Relaxed structures: CoNi2CuAl4

In CoNi2CuAl4, every Cu atom was replaced by Rh or Ir. Each began in the structure of CoNi2CuAl4, and the atoms and the lattice relaxed within its symmetry.

CoNi2CuAl4 (Pmmm), relaxed in r2SCAN (our DFT code):
{"group": "Pmmm", "cell": {"a": 2.846, "b": 5.717, "c": 5.848}, "sites": [["Al", "4v", 0.5, 0.2473, 0.2428], ["Co", "1e", 0, 0.5, 0], ["Cu", "1g", 0, 0.5, 0.5], ["Ni", "1a", 0, 0, 0], ["Ni", "1c", 0, 0, 0.5]]}

CoNi2CuAl4 (Pmmm), relaxed in PBEsol (our DFT code):
{"group": "Pmmm", "cell": {"a": 2.85, "b": 5.724, "c": 5.823}, "sites": [["Al", "4v", 0.5, 0.2476, 0.2427], ["Co", "1e", 0, 0.5, 0], ["Cu", "1g", 0, 0.5, 0.5], ["Ni", "1a", 0, 0, 0], ["Ni", "1c", 0, 0, 0.5]]}

CoNi2CuAl4 (Pmmm), relaxed in SOGGA (VASP):
{"group": "Pmmm", "cell": {"a": 2.848, "b": 5.718, "c": 5.811}, "sites": [["Al", "4v", 0.5, 0.2476, 0.2428], ["Co", "1e", 0, 0.5, 0], ["Cu", "1g", 0, 0.5, 0.5], ["Ni", "1a", 0, 0, 0], ["Ni", "1c", 0, 0, 0.5]]}

CoNi2CuAl4 (Pmmm), relaxed in optB88-vdW (VASP):
{"group": "Pmmm", "cell": {"a": 2.87, "b": 5.771, "c": 5.892}, "sites": [["Al", "4v", 0.5, 0.2473, 0.2419], ["Co", "1e", 0, 0.5, 0], ["Cu", "1g", 0, 0.5, 0.5], ["Ni", "1a", 0, 0, 0], ["Ni", "1c", 0, 0, 0.5]]}

CoNi2CuAl4 (Pmmm), relaxed in r2SCAN+rVV10 (VASP):
{"group": "Pmmm", "cell": {"a": 2.838, "b": 5.702, "c": 5.838}, "sites": [["Al", "4v", 0.5, 0.2474, 0.2427], ["Co", "1e", 0, 0.5, 0], ["Cu", "1g", 0, 0.5, 0.5], ["Ni", "1a", 0, 0, 0], ["Ni", "1c", 0, 0, 0.5]]}

CoNi2CuAl4 (Pmmm), relaxed in HSE06 (our DFT code):
{"group": "Pmmm", "cell": {"a": 2.826, "b": 5.758, "c": 5.864}, "sites": [["Al", "4v", 0.5, 0.2463, 0.2407], ["Co", "1e", 0, 0.5, 0], ["Cu", "1g", 0, 0.5, 0.5], ["Ni", "1a", 0, 0, 0], ["Ni", "1c", 0, 0, 0.5]]}

CoNi2CuAl4 (Pmmm), relaxed in vdW-DF-C09 (SIESTA):
{"group": "Pmmm", "cell": {"a": 2.866, "b": 5.754, "c": 5.864}, "sites": [["Al", "4v", 0.5, 0.2474, 0.2427], ["Co", "1e", 0, 0.5, 0], ["Cu", "1g", 0, 0.5, 0.5], ["Ni", "1a", 0, 0, 0], ["Ni", "1c", 0, 0, 0.5]]}

CoNi2RhAl4 (Pmmm), relaxed in r2SCAN (our DFT code):
{"group": "Pmmm", "cell": {"a": 2.882, "b": 5.769, "c": 5.793}, "sites": [["Al", "4v", 0.5, 0.2419, 0.2461], ["Co", "1c", 0, 0, 0.5], ["Ni", "1a", 0, 0, 0], ["Ni", "1e", 0, 0.5, 0], ["Rh", "1g", 0, 0.5, 0.5]]}

CoNi2RhAl4 (Pmmm), relaxed in PBEsol (our DFT code):
{"group": "Pmmm", "cell": {"a": 2.878, "b": 5.763, "c": 5.793}, "sites": [["Al", "4v", 0.5, 0.2416, 0.2464], ["Co", "1c", 0, 0, 0.5], ["Ni", "1a", 0, 0, 0], ["Ni", "1e", 0, 0.5, 0], ["Rh", "1g", 0, 0.5, 0.5]]}

CoNi2RhAl4 (Pmmm), relaxed in HSE06 (our DFT code):
{"group": "Pmmm", "cell": {"a": 2.85, "b": 5.686, "c": 5.926}, "sites": [["Al", "4v", 0.5, 0.2426, 0.2466], ["Co", "1c", 0, 0, 0.5], ["Ni", "1a", 0, 0, 0], ["Ni", "1e", 0, 0.5, 0], ["Rh", "1g", 0, 0.5, 0.5]]}

CoNi2RhAl4 (Pmmm), relaxed in vdW-DF-C09 (SIESTA):
{"group": "Pmmm", "cell": {"a": 2.891, "b": 5.796, "c": 5.826}, "sites": [["Al", "4v", 0.5, 0.2416, 0.2462], ["Co", "1c", 0, 0, 0.5], ["Ni", "1a", 0, 0, 0], ["Ni", "1e", 0, 0.5, 0], ["Rh", "1g", 0, 0.5, 0.5]]}

CoNi2IrAl4 (Pmmm), relaxed in r2SCAN (our DFT code):
{"group": "Pmmm", "cell": {"a": 2.899, "b": 5.771, "c": 5.79}, "sites": [["Al", "4v", 0.5, 0.2406, 0.2452], ["Co", "1c", 0, 0, 0.5], ["Ir", "1g", 0, 0.5, 0.5], ["Ni", "1a", 0, 0, 0], ["Ni", "1e", 0, 0.5, 0]]}

CoNi2IrAl4 (Pmmm), relaxed in SOGGA (VASP):
{"group": "Pmmm", "cell": {"a": 2.892, "b": 5.763, "c": 5.777}, "sites": [["Al", "4v", 0.5, 0.2402, 0.2454], ["Co", "1c", 0, 0, 0.5], ["Ir", "1g", 0, 0.5, 0.5], ["Ni", "1a", 0, 0, 0], ["Ni", "1e", 0, 0.5, 0]]}

CoNi2IrAl4 (Pmmm), relaxed in optB88-vdW (VASP):
{"group": "Pmmm", "cell": {"a": 2.921, "b": 5.807, "c": 5.852}, "sites": [["Al", "4v", 0.5, 0.2398, 0.2454], ["Co", "1c", 0, 0, 0.5], ["Ir", "1g", 0, 0.5, 0.5], ["Ni", "1a", 0, 0, 0], ["Ni", "1e", 0, 0.5, 0]]}

CoNi2IrAl4 (Pmmm), relaxed in r2SCAN+rVV10 (VASP):
{"group": "Pmmm", "cell": {"a": 2.893, "b": 5.76, "c": 5.78}, "sites": [["Al", "4v", 0.5, 0.2404, 0.245], ["Co", "1c", 0, 0, 0.5], ["Ir", "1g", 0, 0.5, 0.5], ["Ni", "1a", 0, 0, 0], ["Ni", "1e", 0, 0.5, 0]]}

CoNi2IrAl4 (Pmmm), relaxed in HSE06 (our DFT code):
{"group": "Pmmm", "cell": {"a": 2.867, "b": 5.697, "c": 5.92}, "sites": [["Al", "4v", 0.5, 0.2418, 0.2454], ["Co", "1c", 0, 0, 0.5], ["Ir", "1g", 0, 0.5, 0.5], ["Ni", "1a", 0, 0, 0], ["Ni", "1e", 0, 0.5, 0]]}

CoNi2IrAl4 (Pmmm), relaxed in vdW-DF-C09 (SIESTA):
{"group": "Pmmm", "cell": {"a": 2.911, "b": 5.797, "c": 5.822}, "sites": [["Al", "4v", 0.5, 0.2402, 0.2452], ["Co", "1c", 0, 0, 0.5], ["Ir", "1g", 0, 0.5, 0.5], ["Ni", "1a", 0, 0, 0], ["Ni", "1e", 0, 0.5, 0]]}
